Relaxed structures: ZrMoN2

Biaxial strain was applied to ZrMoN2 in the (0001) plane. Positive strain is tensile. Indices refer to the conventional cell of the ordered crystal (P-6m2). The atoms and the rest of the lattice relaxed, so that the only stress is the imposed one.

ZrMoN2 (P-6m2), -1.5% biaxial strain in the (0001) plane, relaxed in PBEsol (GPAW):
{"group": "P-6m2", "cell": {"a": 2.892, "c": 5.861}, "sites": [["Mo", "1a", 0, 0, 0], ["N", "2i", "2/3", "1/3", 0.225], ["Zr", "1b", 0, 0, 0.5]]}

ZrMoN2 (P-6m2), -0.75% biaxial strain in the (0001) plane, relaxed in PBEsol (GPAW):
{"group": "P-6m2", "cell": {"a": 2.914, "c": 5.835}, "sites": [["Mo", "1a", 0, 0, 0], ["N", "2i", "2/3", "1/3", 0.2256], ["Zr", "1b", 0, 0, 0.5]]}

ZrMoN2 (P-6m2), +0.75% biaxial strain in the (0001) plane, relaxed in PBEsol (GPAW):
{"group": "P-6m2", "cell": {"a": 2.958, "c": 5.786}, "sites": [["Mo", "1a", 0, 0, 0], ["N", "2i", "2/3", "1/3", 0.2267], ["Zr", "1b", 0, 0, 0.5]]}

ZrMoN2 (P-6m2), +1.5% biaxial strain in the (0001) plane, relaxed in PBEsol (GPAW):
{"group": "P-6m2", "cell": {"a": 2.98, "c": 5.763}, "sites": [["Mo", "1a", 0, 0, 0], ["N", "2i", "2/3", "1/3", 0.2272], ["Zr", "1b", 0, 0, 0.5]]}

ZrMoN2 (P-6m2), +1.5% biaxial strain in the (0001) plane, other dimensions held, relaxed in PBEsol (GPAW):
{"group": "P-6m2", "cell": {"a": 2.98, "c": 5.811}, "sites": [["Mo", "1a", 0, 0, 0], ["N", "2i", "2/3", "1/3", 0.2262], ["Zr", "1b", 0, 0, 0.5]]}
